Relaxed structures: CsNO2

In CsNO2, every Cs atom was replaced by Li, Na or K. Each began in the structure of CsNO2, and the atoms and the lattice relaxed within its symmetry.

CsNO2 (Amm2), relaxed in PBEsol (Quantum ESPRESSO):
{"group": "Amm2", "cell": {"a": 3.805, "b": 7.008, "c": 5.982}, "sites": [["Cs", "2a", 0, 0, 0.0101], ["N", "2b", 0.5, 0, 0.5296], ["O", "4e", 0.5, 0.152, 0.4159]]}

CsNO2 (Amm2), relaxed in PBEsol+D3 (GPAW):
{"group": "Amm2", "cell": {"a": 3.773, "b": 7.002, "c": 5.915}, "sites": [["Cs", "2a", 0, 0, 0.0034], ["N", "2b", 0.5, 0, 0.5323], ["O", "4e", 0.5, 0.1517, 0.4179]]}

CsNO2 (Amm2), relaxed in vdW-DF3-opt2 (Quantum ESPRESSO):
{"group": "Amm2", "cell": {"a": 3.804, "b": 7.03, "c": 5.932}, "sites": [["Cs", "2a", 0, 0, 0.0076], ["N", "2b", 0.5, 0, 0.5318], ["O", "4e", 0.5, 0.1525, 0.416]]}

CsNO2 (Amm2), relaxed in LAK (VASP):
{"group": "Amm2", "cell": {"a": 3.833, "b": 7.011, "c": 5.94}, "sites": [["Cs", "2a", 0, 0, 0.0075], ["N", "2b", 0.5, 0, 0.5317], ["O", "4e", 0.5, 0.1526, 0.4161]]}

CsNO2 (Amm2), relaxed in HSE06 (VASP):
{"group": "Amm2", "cell": {"a": 3.921, "b": 7.051, "c": 6.17}, "sites": [["Cs", "2a", 0, 0, 0.0146], ["N", "2b", 0.5, 0, 0.5251], ["O", "4e", 0.5, 0.15, 0.4159]]}

CsNO2 (Amm2), relaxed in HSEsol (VASP):
{"group": "Amm2", "cell": {"a": 3.812, "b": 6.962, "c": 5.984}, "sites": [["Cs", "2a", 0, 0, 0.0127], ["N", "2b", 0.5, 0, 0.5278], ["O", "4e", 0.5, 0.1513, 0.4155]]}

LiNO2 (Amm2), unstable to distortion according to a learned potential, relaxed in r2SCAN (VASP):
{"group": "Amm2", "cell": {"a": 2.925, "b": 4.937, "c": 6.683}, "sites": [["Li", "2a", 0, 0, 0.941], ["N", "2b", 0.5, 0, 0.5454], ["O", "4e", 0.5, 0.2147, 0.4425]]}

LiNO2 (Amm2), unstable to distortion according to a learned potential, relaxed in PBEsol (Quantum ESPRESSO):
{"group": "Amm2", "cell": {"a": 2.947, "b": 4.937, "c": 6.824}, "sites": [["Li", "2a", 0, 0, 0.9428], ["N", "2b", 0.5, 0, 0.5432], ["O", "4e", 0.5, 0.2145, 0.4427]]}

LiNO2 (Amm2), unstable to distortion according to a learned potential, relaxed in PBEsol+D3 (GPAW):
{"group": "Amm2", "cell": {"a": 2.925, "b": 5.015, "c": 6.414}, "sites": [["Li", "2a", 0, 0, 0.9604], ["N", "2b", 0.5, 0, 0.5417], ["O", "4e", 0.5, 0.2105, 0.4347]]}

LiNO2 (Amm2), unstable to distortion according to a learned potential, relaxed in vdW-DF3-opt2 (Quantum ESPRESSO):
{"group": "Amm2", "cell": {"a": 2.941, "b": 4.981, "c": 6.638}, "sites": [["Li", "2a", 0, 0, 0.9436], ["N", "2b", 0.5, 0, 0.5455], ["O", "4e", 0.5, 0.2138, 0.4412]]}

LiNO2 (Amm2), unstable to distortion according to a learned potential, relaxed in LAK (VASP):
{"group": "Amm2", "cell": {"a": 2.919, "b": 4.975, "c": 6.483}, "sites": [["Li", "2a", 0, 0, 0.9419], ["N", "2b", 0.5, 0, 0.5476], ["O", "4e", 0.5, 0.2136, 0.441]]}

LiNO2 (Amm2), unstable to distortion according to a learned potential, relaxed in HSE06 (VASP) (doubtful: it relaxed to a cell whose proportions differ from the given one's by over 8%):
{"group": "Amm2", "cell": {"a": 2.978, "b": 4.89, "c": 7.17}, "sites": [["Li", "2a", 0, 0, 0.9467], ["N", "2b", 0.5, 0, 0.538], ["O", "4e", 0.5, 0.2152, 0.4434]]}

LiNO2 (Amm2), unstable to distortion according to a learned potential, relaxed in HSEsol (VASP):
{"group": "Amm2", "cell": {"a": 2.93, "b": 4.885, "c": 6.802}, "sites": [["Li", "2a", 0, 0, 0.9428], ["N", "2b", 0.5, 0, 0.5425], ["O", "4e", 0.5, 0.2146, 0.4431]]}

NaNO2 (Amm2), unstable to distortion according to a learned potential, relaxed in r2SCAN (VASP):
{"group": "Amm2", "cell": {"a": 3.082, "b": 5.36, "c": 6.175}, "sites": [["N", "2b", 0.5, 0, 0.508], ["Na", "2a", 0, 0, 0.0731], ["O", "4e", 0.5, 0.1979, 0.3952]]}

NaNO2 (Amm2), unstable to distortion according to a learned potential, relaxed in PBEsol (Quantum ESPRESSO):
{"group": "Amm2", "cell": {"a": 3.131, "b": 5.368, "c": 6.303}, "sites": [["N", "2b", 0.5, 0, 0.506], ["Na", "2a", 0, 0, 0.073], ["O", "4e", 0.5, 0.1976, 0.3963]]}

NaNO2 (Amm2), unstable to distortion according to a learned potential, relaxed in PBEsol+D3 (GPAW):
{"group": "Amm2", "cell": {"a": 3.09, "b": 5.467, "c": 6.058}, "sites": [["N", "2b", 0.5, 0, 0.5147], ["Na", "2a", 0, 0, 0.0558], ["O", "4e", 0.5, 0.1932, 0.4005]]}

NaNO2 (Amm2), unstable to distortion according to a learned potential, relaxed in vdW-DF3-opt2 (Quantum ESPRESSO):
{"group": "Amm2", "cell": {"a": 3.107, "b": 5.389, "c": 6.236}, "sites": [["N", "2b", 0.5, 0, 0.5077], ["Na", "2a", 0, 0, 0.073], ["O", "4e", 0.5, 0.1979, 0.3954]]}

NaNO2 (Amm2), unstable to distortion according to a learned potential, relaxed in LAK (VASP):
{"group": "Amm2", "cell": {"a": 3.043, "b": 5.333, "c": 6.061}, "sites": [["N", "2b", 0.5, 0, 0.51], ["Na", "2a", 0, 0, 0.073], ["O", "4e", 0.5, 0.1993, 0.3943]]}

NaNO2 (Amm2), unstable to distortion according to a learned potential, relaxed in HSE06 (VASP):
{"group": "Amm2", "cell": {"a": 3.154, "b": 5.378, "c": 6.31}, "sites": [["N", "2b", 0.5, 0, 0.5062], ["Na", "2a", 0, 0, 0.0695], ["O", "4e", 0.5, 0.1958, 0.3979]]}

NaNO2 (Amm2), unstable to distortion according to a learned potential, relaxed in HSEsol (VASP):
{"group": "Amm2", "cell": {"a": 3.102, "b": 5.357, "c": 6.168}, "sites": [["N", "2b", 0.5, 0, 0.508], ["Na", "2a", 0, 0, 0.069], ["O", "4e", 0.5, 0.1958, 0.3973]]}

KNO2 (Amm2), unstable to distortion according to a learned potential, relaxed in PBEsol (Quantum ESPRESSO):
{"group": "Amm2", "cell": {"a": 3.402, "b": 6.39, "c": 5.765}, "sites": [["K", "2a", 0, 0, 0.0242], ["N", "2b", 0.5, 0, 0.5285], ["O", "4e", 0.5, 0.166, 0.4094]]}

KNO2 (Amm2), unstable to distortion according to a learned potential, relaxed in PBEsol+D3 (GPAW):
{"group": "Amm2", "cell": {"a": 3.349, "b": 6.434, "c": 5.651}, "sites": [["K", "2a", 0, 0, 0.0133], ["N", "2b", 0.5, 0, 0.5334], ["O", "4e", 0.5, 0.1644, 0.4124]]}

KNO2 (Amm2), unstable to distortion according to a learned potential, relaxed in vdW-DF3-opt2 (Quantum ESPRESSO):
{"group": "Amm2", "cell": {"a": 3.347, "b": 6.464, "c": 5.644}, "sites": [["K", "2a", 0, 0, 0.0188], ["N", "2b", 0.5, 0, 0.5328], ["O", "4e", 0.5, 0.165, 0.4099]]}

KNO2 (Amm2), unstable to distortion according to a learned potential, relaxed in LAK (VASP):
{"group": "Amm2", "cell": {"a": 3.326, "b": 6.432, "c": 5.621}, "sites": [["K", "2a", 0, 0, 0.0192], ["N", "2b", 0.5, 0, 0.5331], ["O", "4e", 0.5, 0.1655, 0.4096]]}

KNO2 (Amm2), unstable to distortion according to a learned potential, relaxed in HSEsol (VASP):
{"group": "Amm2", "cell": {"a": 3.405, "b": 6.321, "c": 5.792}, "sites": [["K", "2a", 0, 0, 0.029], ["N", "2b", 0.5, 0, 0.5256], ["O", "4e", 0.5, 0.166, 0.4085]]}
